Relaxed structures: Ta5Nb5Si6

Biaxial strain was applied to Ta5Nb5Si6 in the (001) plane. Positive strain is tensile. The atoms and the rest of the lattice relaxed, so that the only stress is the imposed one.

Ta5Nb5Si6 (I-4), +0.8% biaxial strain in the (001) plane, relaxed in PBE (VASP):
{"group": "I-4", "cell": {"a": 6.629, "c": 11.854}, "sites": [["Nb", "2b", 0, 0, 0.5], ["Nb", "8g", 0.1657, 0.3335, 0.1485], ["Si", "4e", 0, 0, 0.2503], ["Si", "8g", 0.1295, 0.37, 0.4998], ["Ta", "2a", 0, 0, 0], ["Ta", "8g", 0.1641, 0.3352, 0.8497]]}

Ta5Nb5Si6 (I-4), +1.6% biaxial strain in the (001) plane, relaxed in PBE (VASP):
{"group": "I-4", "cell": {"a": 6.681, "c": 11.788}, "sites": [["Nb", "2a", 0, 0, 0], ["Nb", "8g", 0.1658, 0.3334, 0.6483], ["Si", "4e", 0, 0, 0.2498], ["Si", "8g", 0.1295, 0.3701, 0.9997], ["Ta", "2b", 0, 0, 0.5], ["Ta", "8g", 0.1639, 0.3353, 0.3498]]}

Ta5Nb5Si6 (I-4), +2.4% biaxial strain in the (001) plane, relaxed in PBE (VASP):
{"group": "I-4", "cell": {"a": 6.734, "c": 11.724}, "sites": [["Nb", "2c", 0, 0.5, 0.25], ["Nb", "8g", 0.1659, 0.8333, 0.8981], ["Si", "4f", 0, 0.5, 0.0002], ["Si", "8g", 0.1296, 0.8701, 0.2496], ["Ta", "2d", 0, 0.5, 0.75], ["Ta", "8g", 0.1638, 0.8355, 0.6]]}

Ta5Nb5Si6 (I-4), +2.4% biaxial strain in the (001) plane, other dimensions held, relaxed in PBE (VASP):
{"group": "I-4", "cell": {"a": 6.734, "c": 11.923}, "sites": [["Nb", "2d", 0, 0.5, 0.75], ["Nb", "8g", 0.1661, 0.833, 0.398], ["Si", "4f", 0, 0.5, 0.5002], ["Si", "8g", 0.1296, 0.8701, 0.7497], ["Ta", "2c", 0, 0.5, 0.25], ["Ta", "8g", 0.164, 0.8352, 0.1001]]}
